Relaxed structures: Ga8B8P11TeSb4

A second Te atom was put on P sites at different distances from the first, in Te-doped Ga2B2P3Sb. All runs used one cell of 32 atoms, in which the atoms and the lattice relaxed.

Ga8B8P11TeSb4 (P1), relaxed in r2SCAN:
32
Lattice="-0.0016 -7.4471 -0.0003 -8.0883 -1.8637 -0.0209 -0.4508 1.8616 -9.4586" pbc="T T T"
Ga -8.233 0.005 -9.34
P -6.971 -5.553 -9.019
P -6.988 -1.895 -9.02
Ga -3.374 -3.712 -8.392
Ga -3.368 -0.012 -8.399
P -2.06 -5.586 -8.066
P -2.03 -1.864 -8.1
B -6.536 -5.577 -7.017
B -6.523 -1.872 -7.042
Sb -5.265 -3.73 -6.659
Sb -5.261 0.003 -6.665
Ga -1.293 -5.585 -5.863
Ga -1.294 -1.861 -5.882
P -7.982 -5.585 -5.595
P -7.954 -1.865 -5.635
B -4.235 -3.748 -4.658
B -4.22 -7.425 -4.647
P -3.252 -5.58 -4.562
P -3.267 -1.869 -4.576
B -7.149 -1.863 -3.807
B -7.321 -5.588 -3.688
Sb -5.978 -7.426 -3.184
Sb -5.987 -3.75 -3.185
Ga -2.359 -5.375 -2.465
Ga -2.363 -2.076 -2.482
P -0.704 -3.724 -2.294
Te -0.772 -0.002 -2.261
B -5.082 -7.451 -0.992
B -5.111 -3.723 -0.976
P -4.1 -5.561 -0.923
P -4.098 -1.89 -0.927
Ga -7.876 -5.59 -0.117

Ga8B8P11TeSb4 (P1), relaxed in PBEsol:
32
Lattice="-0.0078 -7.3906 0.0082 -8.0775 -1.8562 -0.0185 -0.4483 1.8578 -9.4043" pbc="T T T"
Ga -8.216 0.01 -9.292
P -6.951 -5.503 -8.955
P -6.969 -1.88 -8.961
Ga -3.375 -3.677 -8.335
Ga -3.366 -0.006 -8.348
P -2.021 -1.843 -8.052
P -2.058 -5.537 -8.014
B -6.535 -5.532 -6.97
B -6.519 -1.856 -6.999
Sb -5.267 -3.699 -6.608
Sb -5.261 0.005 -6.62
Ga -1.295 -5.535 -5.815
Ga -1.294 -1.837 -5.836
P -7.965 -5.541 -5.555
P -7.935 -1.849 -5.598
B -4.225 -7.37 -4.605
B -4.234 -3.713 -4.618
P -3.276 -1.852 -4.551
P -3.264 -5.537 -4.536
B -7.139 -1.849 -3.781
B -7.306 -5.546 -3.666
Sb -5.981 -3.722 -3.155
Sb -5.978 -7.371 -3.149
Ga -2.361 -2.067 -2.462
Ga -2.36 -5.322 -2.444
P -0.689 -3.694 -2.288
Te -0.767 -0.001 -2.259
B -5.081 -7.399 -0.975
B -5.11 -3.701 -0.966
P -4.11 -5.527 -0.913
P -4.106 -1.878 -0.923
Ga -7.863 -5.555 -0.12

Ga4B4P5TeSb2 (P1), close pair, relaxed in r2SCAN:
32
Lattice="-0.0101 -7.5093 -0.0252 -8.1655 -1.8888 -0.0479 -0.4766 1.844 -9.5333" pbc="T T T"
Ga -8.271 -0.023 -9.411
P -7.031 -1.955 -9.175
P -7.042 -5.619 -9.125
Ga -3.411 -3.791 -8.541
Ga -3.4 -0.03 -8.509
P -2.085 -5.658 -8.197
P -2.084 -1.922 -8.234
B -6.421 -1.922 -7.279
B -6.605 -5.651 -7.125
Sb -5.281 -3.818 -6.759
Sb -5.28 -0.003 -6.745
Ga -1.511 -5.419 -5.973
Ga -1.514 -2.134 -5.998
P -8.047 -5.661 -5.676
Te -8.117 -1.914 -5.706
B -4.291 -7.523 -4.71
B -4.331 -3.79 -4.703
P -3.372 -5.627 -4.599
P -3.377 -1.944 -4.601
B -7.421 -5.654 -3.746
B -7.172 -1.89 -3.62
Sb -6.033 -7.479 -3.202
Sb -6.051 -3.824 -3.196
Ga -2.391 -5.43 -2.521
Ga -2.399 -2.115 -2.517
P -0.729 -3.771 -2.329
Te -0.811 -0.022 -2.191
B -5.109 -7.484 -1.018
P -4.138 -5.616 -0.969
B -5.12 -3.78 -1.025
P -4.14 -1.912 -0.956
Ga -7.931 -5.64 -0.172

Ga4B4P5TeSb2 (P1), close pair, relaxed in PBEsol:
32
Lattice="-0.0125 -7.4652 -0.0281 -8.1341 -1.8804 -0.0508 -0.4769 1.8292 -9.4796" pbc="T T T"
Ga -8.226 -0.027 -9.362
P -7.003 -5.585 -9.072
P -6.995 -1.954 -9.122
Ga -3.401 -3.772 -8.497
Ga -3.391 -0.034 -8.466
P -2.076 -5.631 -8.159
P -2.071 -1.913 -8.201
B -6.407 -1.916 -7.231
B -6.579 -5.622 -7.088
Sb -5.266 -3.799 -6.715
Sb -5.267 -0.01 -6.702
Ga -1.517 -2.142 -5.966
Ga -1.517 -5.367 -5.938
Te -8.096 -1.907 -5.679
P -7.998 -5.632 -5.647
B -4.283 -7.485 -4.679
B -4.318 -3.774 -4.671
P -3.378 -5.604 -4.576
P -3.382 -1.931 -4.581
B -7.381 -5.624 -3.736
B -7.154 -1.883 -3.609
Sb -6.019 -7.439 -3.182
Sb -6.033 -3.805 -3.175
Ga -2.381 -5.395 -2.51
Ga -2.392 -2.114 -2.507
P -0.713 -3.751 -2.33
Te -0.808 -0.028 -2.178
B -5.091 -7.441 -1.016
P -4.135 -5.586 -0.97
B -5.1 -3.76 -1.023
P -4.139 -1.898 -0.959
Ga -7.891 -5.607 -0.19

Ga4B4P5TeSb2 (P1), middle pair, relaxed in r2SCAN:
32
Lattice="-0.0119 -7.5003 -0.0254 -8.1408 -1.8886 -0.0333 -0.4574 1.8411 -9.5883" pbc="T T T"
Ga -8.467 -7.31 -9.529
P -6.985 -5.61 -9.159
Te -7.09 -1.958 -9.153
Ga -3.458 -3.76 -8.52
Ga -3.414 -0.057 -8.541
P -2.083 -1.926 -8.199
P -2.149 -5.648 -8.146
B -6.594 -5.637 -7.127
B -6.52 -1.898 -6.889
Sb -5.3 -3.799 -6.731
Sb -5.274 0.002 -6.719
Ga -1.302 -1.895 -5.96
Ga -1.31 -5.637 -5.946
P -8.038 -5.656 -5.698
P -8.022 -1.902 -5.624
B -4.232 -3.824 -4.757
B -4.228 -7.483 -4.731
P -3.277 -5.649 -4.656
P -3.297 -1.906 -4.665
B -7.358 -5.661 -3.782
B -7.182 -1.893 -3.824
Sb -6.006 -7.498 -3.26
Sb -6 -3.803 -3.299
Ga -2.374 -5.455 -2.57
Ga -2.382 -2.113 -2.569
P -0.733 -3.784 -2.409
Te -0.783 -0.034 -2.303
B -4.971 -3.758 -1.194
B -5.101 -7.495 -1.046
P -4.084 -5.624 -0.985
P -4.085 -1.899 -0.987
Ga -8.107 -5.86 -0.232

Ga4B4P5TeSb2 (P1), middle pair, relaxed in PBEsol:
32
Lattice="-0.0148 -7.4584 -0.0294 -8.1052 -1.8813 -0.0372 -0.4582 1.8254 -9.5326" pbc="T T T"
Ga -8.43 -7.257 -9.491
P -6.934 -5.577 -9.107
Te -7.067 -1.955 -9.098
Ga -3.449 -3.746 -8.473
Ga -3.401 -0.063 -8.497
P -2.071 -1.923 -8.152
P -2.142 -5.623 -8.102
B -6.57 -5.609 -7.093
B -6.5 -1.891 -6.863
Sb -5.288 -3.781 -6.689
Sb -5.259 -0.002 -6.678
Ga -1.306 -5.609 -5.907
Ga -1.296 -1.884 -5.919
P -7.996 -5.63 -5.671
P -7.984 -1.895 -5.591
B -4.215 -7.452 -4.706
B -4.217 -3.8 -4.725
P -3.281 -5.625 -4.642
P -3.3 -1.897 -4.649
B -7.316 -5.634 -3.774
B -7.151 -1.888 -3.801
Sb -5.978 -3.787 -3.275
Sb -5.984 -7.463 -3.24
Ga -2.367 -5.421 -2.563
Ga -2.376 -2.12 -2.56
P -0.714 -3.769 -2.412
Te -0.783 -0.042 -2.301
B -4.962 -3.741 -1.18
B -5.076 -7.455 -1.046
P -4.08 -5.596 -0.984
P -4.082 -1.888 -0.987
Ga -8.069 -5.843 -0.247

Ga4B4P5TeSb2 (P1), far pair, relaxed in r2SCAN:
32
Lattice="-0.0121 -7.5019 -0.0183 -8.1604 -1.8889 -0.0336 -0.4613 1.8509 -9.5472" pbc="T T T"
Ga -8.287 -0.021 -9.455
P -6.998 -5.631 -9.193
P -7.038 -1.927 -9.113
Ga -3.392 -3.754 -8.518
Ga -3.391 -0.047 -8.538
P -2.098 -5.662 -8.217
P -2.046 -1.896 -8.216
B -6.418 -5.641 -7.284
B -6.572 -1.911 -7.134
Sb -5.269 -3.759 -6.756
Sb -5.259 -0.043 -6.749
Ga -1.498 -5.876 -5.993
Ga -1.502 -1.655 -5.979
Te -8.129 -5.653 -5.675
P -7.995 -1.908 -5.7
B -4.311 -7.483 -4.692
B -4.296 -3.813 -4.709
P -3.346 -5.663 -4.598
P -3.373 -1.875 -4.587
B -7.23 -1.896 -3.848
B -7.343 -5.646 -3.494
Sb -6.041 -7.525 -3.199
Sb -6.031 -3.772 -3.183
Ga -2.397 -5.427 -2.502
Ga -2.396 -2.1 -2.509
Te -0.791 -0.017 -2.287
P -0.742 -3.763 -2.237
B -5.096 -7.543 -1.045
P -4.145 -5.604 -0.952
B -5.135 -3.738 -0.978
P -4.136 -1.919 -0.951
Ga -7.908 -5.628 -0.107

Ga4B4P5TeSb2 (P1), far pair, relaxed in PBEsol:
32
Lattice="-0.0073 -7.4499 -0.0228 -8.1402 -1.8706 -0.0355 -0.4624 1.8325 -9.4868" pbc="T T T"
Ga -8.258 -0.019 -9.41
P -6.963 -5.588 -9.136
P -7.01 -1.916 -9.052
Ga -3.385 -3.734 -8.468
Ga -3.383 -0.051 -8.486
P -2.083 -5.625 -8.181
P -2.033 -1.89 -8.172
B -6.41 -5.603 -7.229
B -6.551 -1.898 -7.091
Sb -5.259 -3.734 -6.707
Sb -5.252 -0.043 -6.701
Ga -1.498 -5.864 -5.959
Ga -1.505 -1.625 -5.937
P -7.954 -1.894 -5.664
Te -8.115 -5.614 -5.65
B -4.302 -7.439 -4.661
B -4.288 -3.774 -4.67
P -3.348 -5.623 -4.578
P -3.378 -1.862 -4.557
B -7.207 -1.883 -3.822
B -7.32 -5.605 -3.498
Sb -6.028 -7.47 -3.179
Sb -6.02 -3.744 -3.159
Ga -2.389 -5.381 -2.491
Ga -2.387 -2.097 -2.489
Te -0.787 -0.017 -2.284
P -0.722 -3.739 -2.235
B -5.076 -7.481 -1.046
P -4.145 -5.565 -0.954
B -5.126 -3.71 -0.974
P -4.139 -1.901 -0.948
Ga -7.874 -5.584 -0.119
